Relaxed structures: Ga7AlP3As5

In Ga7AlP3As5, one P atom in 6 (site 3 of 3) was replaced by N or S. All runs used one cell of 32 atoms, in which the atoms and the lattice relaxed.

Ga7AlP3As5 (Cm), relaxed in r2SCAN:
{"group": "Cm", "cell": {"a": 13.104, "b": 3.953, "c": 13.679, "beta": 100.07}, "sites": [["Al", "2a", 0.4966, 0.5, 0.0009], ["As", "2a", 0.0616, 0.5, 0.5915], ["As", "2a", 0.062, 0, 0.3434], ["As", "2a", 0.063, 0.5, 0.0943], ["As", "2a", 0.0638, 0, 0.8457], ["As", "2a", 0.3129, 0, 0.7188], ["Ga", "2a", 0.0021, 0.5, 0.7498], ["Ga", "2a", 0.2512, 0.5, 0.6202], ["Ga", "2a", 0.2526, 0, 0.374], ["Ga", "2a", 0.2531, 0, 0.8804], ["Ga", "2a", 0.2536, 0.5, 0.1272], ["Ga", "2a", 0.4947, 0.5, 0.4983], ["Ga", "2a", 0.4961, 0, 0.2495], ["P", "2a", 0.3114, 0.5, 0.4656], ["P", "2a", 0.3125, 0, 0.2188], ["P", "2a", 0.3129, 0.5, 0.9717]]}

N substituting for P (site 3 of 3) in Ga7AlP3As5 (Cm), 1 in 6, relaxed in r2SCAN:
32
Lattice="6.4701 1.9583 -0.0112 0.0002 7.8326 0.0007 4.094 -1.9569 13.2899" pbc="T T T"
Al 6.396 5.873 0.022
As 0.575 1.893 1.156
As 0.514 5.94 1.192
Ga 3.066 1.937 1.4
Ga 2.942 5.905 1.651
P 3.508 3.88 2.781
P 3.516 7.879 2.831
Ga 5.835 3.917 3.245
Ga 5.82 7.831 3.284
As 6.441 1.969 4.544
As 6.463 5.863 4.524
Ga 2.377 0.041 4.94
Ga 2.401 3.876 4.914
P 2.94 5.87 6.124
P 2.927 1.965 6.243
Ga 5.242 1.961 6.638
Ga 5.237 5.872 6.603
As 5.896 -0.013 7.861
As 5.878 3.929 7.891
Ga 8.302 7.816 8.218
Ga 8.259 3.935 8.348
As 8.818 1.911 9.613
As 8.856 5.927 9.668
Ga 4.736 -0.018 9.971
Ga 4.816 3.93 10.048
As 5.344 1.908 11.291
As 5.265 5.919 11.353
Ga 7.714 1.729 11.844
Ga 7.677 6.103 11.868
N 8.223 -0.002 12.922
P 8.191 3.918 12.894
Al 10.134 0.007 13.227

N substituting for P (site 3 of 3) in Ga7AlP3As5 (Cm), 1 in 6, relaxed in PBEsol:
32
Lattice="6.461 1.9558 -0.0131 0.0004 7.8219 0.0009 4.084 -1.9538 13.2576" pbc="T T T"
Al 6.381 5.865 0.023
As 0.579 1.884 1.151
As 0.517 5.938 1.188
Ga 3.063 1.934 1.393
Ga 2.941 5.899 1.647
P 3.5 3.874 2.769
P 3.511 7.872 2.823
Ga 5.823 3.912 3.231
Ga 5.811 7.82 3.274
As 6.43 1.968 4.531
As 6.455 5.854 4.511
Ga 2.373 0.045 4.926
Ga 2.401 3.868 4.9
P 2.933 5.862 6.1
P 2.92 1.963 6.231
Ga 5.231 1.958 6.622
Ga 5.224 5.865 6.584
As 5.889 -0.015 7.84
As 5.867 3.926 7.87
Ga 8.295 7.804 8.191
Ga 8.247 3.933 8.33
As 8.799 1.907 9.591
As 8.845 5.922 9.65
Ga 4.727 -0.019 9.945
Ga 4.813 3.925 10.029
As 5.333 1.903 11.265
As 5.256 5.912 11.333
Ga 7.7 1.723 11.82
Ga 7.664 6.099 11.845
N 8.197 -0.002 12.89
P 8.168 3.913 12.855
Al 10.107 0.008 13.192

S substituting for P (site 3 of 3) in Ga7AlP3As5 (Cm), 1 in 6, relaxed in r2SCAN:
32
Lattice="6.5501 1.991 -0.0065 -0.0001 7.9647 0.0089 4.1504 -1.9762 13.4682" pbc="T T T"
Al 6.498 1.987 0.004
Al 6.515 5.982 0.001
As 0.576 1.989 1.254
As 0.578 5.979 1.273
Ga 3.005 5.981 1.715
Ga 2.971 1.993 1.81
P 3.572 4 2.946
P 3.575 7.953 2.951
Ga 5.902 3.988 3.371
Ga 5.901 7.969 3.377
As 6.539 1.996 4.62
As 6.54 5.977 4.624
Ga 2.418 0.003 5.039
Ga 2.42 3.991 5.046
P 2.963 1.995 6.255
P 2.962 5.98 6.278
Ga 5.279 2.001 6.708
Ga 5.282 5.978 6.715
As 5.937 0.008 7.952
As 5.935 3.987 7.964
Ga 8.357 3.991 8.338
Ga 8.352 7.974 8.356
As 8.937 2.003 9.671
As 8.924 5.977 9.675
Ga 4.79 0.015 10.086
Ga 4.783 3.988 10.1
As 5.371 1.998 11.389
As 5.34 5.987 11.394
Ga 7.77 2.098 11.829
Ga 7.752 5.9 11.838
S 8.327 0.017 13.1
P 8.333 3.996 13.105

S substituting for P (site 3 of 3) in Ga7AlP3As5 (Cm), 1 in 6, relaxed in PBEsol:
32
Lattice="6.5365 1.9936 -0.0112 0.0042 7.9606 0.0073 4.1311 -1.9756 13.4466" pbc="T T T"
Al 6.479 1.99 -0.003
Al 6.506 5.982 -0.004
As 0.573 1.987 1.256
As 0.578 5.977 1.273
Ga 3 5.984 1.713
Ga 2.967 1.992 1.802
P 3.561 4 2.936
P 3.568 7.951 2.945
Ga 5.887 3.987 3.364
Ga 5.891 7.966 3.371
As 6.521 1.997 4.61
As 6.526 5.975 4.614
Ga 2.41 0.007 5.031
Ga 2.415 3.99 5.035
P 2.95 1.996 6.243
P 2.952 5.978 6.259
Ga 5.263 2 6.696
Ga 5.268 5.975 6.701
As 5.921 0.008 7.933
As 5.918 3.986 7.946
Ga 8.335 3.994 8.318
Ga 8.337 7.973 8.333
As 8.915 2.005 9.646
As 8.902 5.978 9.657
Ga 4.78 0.015 10.067
Ga 4.775 3.983 10.083
As 5.358 1.993 11.369
As 5.321 5.984 11.371
Ga 7.756 2.096 11.807
Ga 7.728 5.904 11.82
S 8.285 0.019 13.072
P 8.305 3.997 13.085
